Relaxed structures: Be2La2O5

One point defect at a time was put into Be2La2O5: O vacancy (site 3 of 4); H interstitial. The perfect cell has 36 atoms. Its lattice was held, and the atoms relaxed.

Be2La2O5 (C2/c), relaxed in r2SCAN+D3(BJ)-ATM:
{"group": "C2/c", "cell": {"a": 7.512, "b": 7.329, "c": 7.415, "beta": 91.64}, "sites": [["Be", "8f", 0.0306, 0.2177, 0.9696], ["La", "8f", 0.2374, 0.4646, 0.6964], ["O", "4a", 0, 0, 0], ["O", "4c", 0.25, 0.25, 0], ["O", "4e", 0, 0.2503, 0.75], ["O", "8f", 0.0982, 0.3435, 0.4166]]}

A neutral O vacancy (site 3 of 4) in Be2La2O5 (C2/c), 36-atom cell, relaxed in HSE06:
{"group": "C2", "cell": {"a": 16.474, "b": 7.329, "c": 7.529, "beta": 115.92}, "sites": [["Be", "4c", 0.1093, 0.9069, 0.0802], ["Be", "4c", 0.1105, 0.4083, 0.5807], ["Be", "4c", 0.1394, 0.3421, 0.1703], ["Be", "4c", 0.1401, 0.8431, 0.6717], ["La", "4c", 0.0263, 0.6604, 0.2659], ["La", "4c", 0.0269, 0.1623, 0.7631], ["La", "4c", 0.2212, 0.0889, 0.4847], ["La", "4c", 0.2221, 0.5883, 0.9871], ["O", "2a", 0, 0.869, 0], ["O", "4c", 0.0835, 0.9698, 0.4864], ["O", "4c", 0.0837, 0.4684, 0.985], ["O", "4c", 0.1225, 0.625, 0.6267], ["O", "4c", 0.1229, 0.3739, 0.3759], ["O", "4c", 0.1233, 0.1253, 0.1258], ["O", "4c", 0.1265, 0.8765, 0.8774], ["O", "4c", 0.1656, 0.2828, 0.7646], ["O", "4c", 0.1675, 0.7825, 0.2679], ["O", "4c", 0.2497, 0.3743, 0.2517]]}

A neutral O vacancy (site 3 of 4) in Be2La2O5 (C2/c), 36-atom cell, relaxed in PBEsol:
{"group": "C2", "cell": {"a": 16.397, "b": 7.299, "c": 7.501, "beta": 115.81}, "sites": [["Be", "4c", 0.1093, 0.1578, 0.0811], ["Be", "4c", 0.1094, 0.6559, 0.5811], ["Be", "4c", 0.139, 0.0931, 0.6713], ["Be", "4c", 0.1396, 0.5939, 0.172], ["La", "4c", 0.0249, 0.4098, 0.7662], ["La", "4c", 0.0259, 0.9115, 0.2643], ["La", "4c", 0.222, 0.8384, 0.9847], ["La", "4c", 0.2229, 0.3379, 0.4873], ["O", "2b", 0, 0.6174, 0.5], ["O", "4c", 0.083, 0.7219, 0.9854], ["O", "4c", 0.0834, 0.2202, 0.4845], ["O", "4c", 0.1202, 0.3753, 0.128], ["O", "4c", 0.1218, 0.8755, 0.6268], ["O", "4c", 0.1226, 0.1248, 0.8769], ["O", "4c", 0.1271, 0.628, 0.379], ["O", "4c", 0.1656, 0.0319, 0.2666], ["O", "4c", 0.1684, 0.5316, 0.7704], ["O", "4c", 0.2497, 0.1223, 0.7523]]}

A neutral O vacancy (site 3 of 4) in Be2La2O5 (C2/c), 36-atom cell, relaxed in r2SCAN:
{"group": "C2", "cell": {"a": 16.479, "b": 7.346, "c": 7.538, "beta": 115.72}, "sites": [["Be", "4c", 0.1093, 0.6572, 0.5796], ["Be", "4c", 0.111, 0.1588, 0.0807], ["Be", "4c", 0.1394, 0.0919, 0.6706], ["Be", "4c", 0.1402, 0.5929, 0.1718], ["La", "4c", 0.0253, 0.41, 0.7652], ["La", "4c", 0.026, 0.9121, 0.2623], ["La", "4c", 0.2224, 0.8388, 0.9849], ["La", "4c", 0.2231, 0.3394, 0.4883], ["O", "2b", 0, 0.6202, 0.5], ["O", "4c", 0.0837, 0.7195, 0.987], ["O", "4c", 0.0839, 0.2187, 0.4864], ["O", "4c", 0.1228, 0.3748, 0.1267], ["O", "4c", 0.123, 0.1238, 0.8761], ["O", "4c", 0.1234, 0.8753, 0.6255], ["O", "4c", 0.1264, 0.6264, 0.377], ["O", "4c", 0.1653, 0.0327, 0.2636], ["O", "4c", 0.1676, 0.5324, 0.7665], ["O", "4c", 0.2497, 0.1233, 0.7519]]}

A neutral O vacancy (site 3 of 4) in Be2La2O5 (C2/c), 36-atom cell, relaxed in r2SCAN+D3(BJ)-ATM:
{"group": "C2", "cell": {"a": 16.431, "b": 7.329, "c": 7.512, "beta": 115.56}, "sites": [["Be", "4c", 0.1093, 0.9071, 0.0796], ["Be", "4c", 0.1107, 0.4087, 0.5806], ["Be", "4c", 0.1394, 0.3421, 0.1707], ["Be", "4c", 0.1401, 0.843, 0.6718], ["La", "4c", 0.025, 0.6598, 0.2652], ["La", "4c", 0.0257, 0.1619, 0.7623], ["La", "4c", 0.2227, 0.0891, 0.4848], ["La", "4c", 0.2234, 0.5895, 0.9882], ["O", "2a", 0, 0.8705, 0], ["O", "4c", 0.0837, 0.9698, 0.4872], ["O", "4c", 0.0839, 0.469, 0.9866], ["O", "4c", 0.1226, 0.6248, 0.6267], ["O", "4c", 0.1228, 0.3738, 0.376], ["O", "4c", 0.1233, 0.1254, 0.1255], ["O", "4c", 0.1265, 0.8765, 0.8772], ["O", "4c", 0.1653, 0.2826, 0.7634], ["O", "4c", 0.1676, 0.7823, 0.2665], ["O", "4c", 0.2497, 0.3728, 0.2521]]}

A neutral H interstitial in Be2La2O5 (C2/c), 36-atom cell, spin-polarized, relaxed in HSE06:
37
Lattice="0 7.3288 0 -7.5294 0 0.0129 3.6139 -3.6644 7.402" pbc="T T T"
Be -0.248 5.706 0.132
Be -3.996 2.031 0.175
O -0.771 2.508 0.5
O -4.483 6.051 0.703
La -1.834 0.358 1.383
La -5.758 3.951 1.405
O -3.785 1.891 1.79
O -0.025 5.582 1.794
H -3.709 6.034 2.005
La -5.766 0.36 2.164
La -1.753 3.875 2.21
O -3.157 -1.324 2.866
O 0.655 2.556 3.058
Be -3.599 2.026 3.417
Be 0.179 -1.61 3.456
O -1.924 1.745 3.632
O -5.712 5.392 3.657
O -3.744 3.607 3.773
O 0.026 -0.04 3.864
Be -0.293 1.585 3.903
Be -4.092 5.173 3.917
O -4.598 1.105 4.242
O -0.901 4.839 4.235
La 1.724 3.35 5.144
La -2.02 -0.238 5.182
O -3.823 -1.753 5.455
O -0.131 1.896 5.532
La 1.83 -0.29 5.831
La -1.902 3.416 5.885
O 0.586 -2.569 6.726
O -3.114 1.137 6.763
Be -3.688 -2.077 7.079
Be 0.092 1.551 7.13
O -3.997 3.615 7.118
O -0.249 -0.051 7.202
O -2.065 -1.895 7.377
O 1.732 1.732 7.364

A neutral H interstitial in Be2La2O5 (C2/c), 36-atom cell, spin-polarized, relaxed in PBEsol:
37
Lattice="0 7.2994 0 -7.501 0 0.0222 3.5911 -3.6497 7.37" pbc="T T T"
Be -0.217 5.681 0.143
Be -3.985 2.016 0.182
O -0.776 2.489 0.524
O -4.42 6.068 0.723
La -1.851 0.344 1.379
La -5.729 3.922 1.432
O -3.778 1.808 1.792
O -0.028 5.53 1.787
H -3.726 6.03 1.939
La -5.727 0.346 2.176
La -1.787 3.876 2.177
O -3.169 -1.265 2.865
O 0.674 2.522 3.031
Be 0.149 -1.61 3.432
Be -3.586 2.011 3.41
O -1.931 1.783 3.629
O -3.795 3.602 3.683
O -5.719 5.404 3.664
O -0.033 -0.024 3.766
Be -0.306 1.588 3.886
Be -4.101 5.172 3.89
O -0.928 4.81 4.224
O -4.576 1.08 4.256
La -2.049 -0.239 5.141
La 1.739 3.315 5.13
O -3.832 -1.782 5.447
O -0.127 1.856 5.513
La 1.785 -0.319 5.802
La -1.888 3.403 5.87
O 0.576 -2.576 6.687
O -3.068 1.14 6.741
Be -3.673 -2.062 7.067
Be 0.111 1.548 7.11
O -3.939 3.62 7.186
O -2.053 -1.854 7.348
O -0.195 -0.044 7.262
O 1.743 1.754 7.314

A neutral H interstitial in Be2La2O5 (C2/c), 36-atom cell, spin-polarized, relaxed in r2SCAN:
37
Lattice="0 7.3455 0 -7.5375 0 0.0279 3.6031 -3.6728 7.4099" pbc="T T T"
Be -0.232 5.722 0.138
Be -4 2.037 0.189
O -0.761 2.506 0.504
O -4.461 6.082 0.711
La -1.84 0.349 1.397
La -5.761 3.949 1.439
O -3.794 1.854 1.802
O -0.029 5.583 1.796
H -3.72 6.058 2.015
La -5.775 0.349 2.173
La -1.776 3.885 2.194
O -3.184 -1.303 2.895
O 0.648 2.546 3.065
Be -3.61 2.032 3.425
Be 0.157 -1.612 3.455
O -1.941 1.782 3.655
O -3.804 3.621 3.726
O -5.743 5.426 3.684
O -0.02 -0.033 3.832
Be -0.31 1.589 3.917
Be -4.123 5.188 3.925
O -0.917 4.846 4.238
O -4.591 1.099 4.269
La -2.063 -0.235 5.184
La 1.724 3.35 5.158
O -3.851 -1.789 5.473
O -0.133 1.871 5.548
La 1.806 -0.3 5.831
La -1.896 3.426 5.901
O 0.563 -2.576 6.732
O -3.12 1.142 6.787
Be -3.696 -2.082 7.097
Be 0.097 1.554 7.153
O -3.978 3.632 7.182
O -0.215 -0.045 7.282
O -2.072 -1.872 7.383
O 1.737 1.757 7.363

A neutral H interstitial in Be2La2O5 (C2/c), 36-atom cell, spin-polarized, relaxed in r2SCAN+D3(BJ)-ATM:
37
Lattice="0 7.3286 0 -7.5115 0 0.0376 3.5811 -3.6643 7.3938" pbc="T T T"
Be -0.231 5.708 0.139
Be -3.988 2.032 0.193
O -0.755 2.502 0.507
O -4.444 6.072 0.716
La -1.834 0.345 1.4
La -5.743 3.935 1.447
O -3.783 1.85 1.805
O -0.032 5.571 1.793
H -3.713 6.046 2.01
La -5.758 0.346 2.176
La -1.778 3.876 2.188
O -3.178 -1.296 2.895
O 0.642 2.54 3.06
Be 0.151 -1.61 3.448
Be -3.6 2.026 3.425
O -1.939 1.78 3.653
O -3.796 3.613 3.725
O -5.728 5.415 3.685
O -0.027 -0.033 3.823
Be -0.314 1.586 3.912
Be -4.115 5.178 3.923
O -0.918 4.833 4.232
O -4.577 1.093 4.27
La -2.063 -0.234 5.178
La 1.714 3.346 5.152
O -3.846 -1.788 5.47
O -0.139 1.863 5.54
La 1.791 -0.297 5.819
La -1.9 3.419 5.891
O 0.55 -2.571 6.72
O -3.118 1.138 6.78
Be -3.692 -2.077 7.091
Be 0.088 1.551 7.142
O -3.973 3.623 7.177
O -0.222 -0.045 7.275
O -2.074 -1.868 7.374
O 1.722 1.754 7.35
